Crystal record: Nb3Ti3C4Si2 (P-3m1)

This crystal was modelled from W3Ti3C4Si2 (P-3m1; itself made from Ti3C2Si by substitution) by replacing W by Nb.

r2SCAN: meta-GGA DFT (our DFT code), gave the structure
PBEsol: plane-wave DFT (our DFT code), relaxed for itself

Computing times, on virtual CPUs of a shared AMD EPYC server
Method | k-points | One run
r2SCAN (our DFT code) | 12×12×2 | 39 s on 1 CPU
PBEsol (our DFT code) | 12×12×2 | 23 s on 1 CPU
r2SCAN+rVV10 (VASP) | 12×12×2 | not given
HSE06 (our DFT code) | 11×11×2 | 56 s on 6 CPUs
One run is the wall time to compute the 12-atom cell from scratch, at fixed geometry with those k-points, plus any analysis of its bands, orbitals and charges, which differs between methods.

The formation energy's elemental references include diamond-cubic C. The resistivity is only the part that phonons cause in a perfect, ordered crystal, by the Boltzmann equation with harmonic phonons and no thermal expansion. In tests, half of 74 compounds measured 1.1 to 2 times r2SCAN's value, or 1.2 to 2.1 times PBEsol's, in part from their defects. A quarter measured more, carbides often several times as much, and a few about a third less than was computed. The mean over directions is the inverse of the mean conductivity, and is near a polycrystal's value.

The crystal is trigonal (P-3m1). Its primitive cell in extended XYZ format, in Å:
12
Lattice="3.1169 0 0 -1.5585 2.6993 0 0 0 17.7927" pbc="T T T"
C 0 1.8 7.564
C 1.558 0.9 16.538
C 0 1.8 1.255
C 1.558 0.9 10.229
Si 0 0 13.307
Si 0 0 4.486
Ti 1.558 0.9 6.454
Ti 0 1.8 11.339
Ti 0 0 0
Nb 0 1.8 15.318
Nb 1.558 0.9 2.475
Nb 0 0 8.896

Property | Method and value
Formation energy (eV/atom) | r2SCAN gives −0.832, PBEsol gives −0.811
Volume per atom (Å³) | r2SCAN gives 12.48, PBEsol gives 12.22
Resistivity from phonons at 300 K (mean over directions), in μΩ cm | r2SCAN gives 21.6, PBEsol gives 18.8
Bulk modulus (GPa) | PBEsol gives 221

It has no band gap in r2SCAN, and the states at the Fermi level are mainly Ti d and Nb d. It has none in HSE06 either.

At 0 K, r2SCAN finds no imaginary vibration in a supercell of 600 atoms, though the machine-learned potential SevenNet-0 finds it unstable, with imaginary vibration in a supercell of 48 atoms (down to 164i cm⁻¹).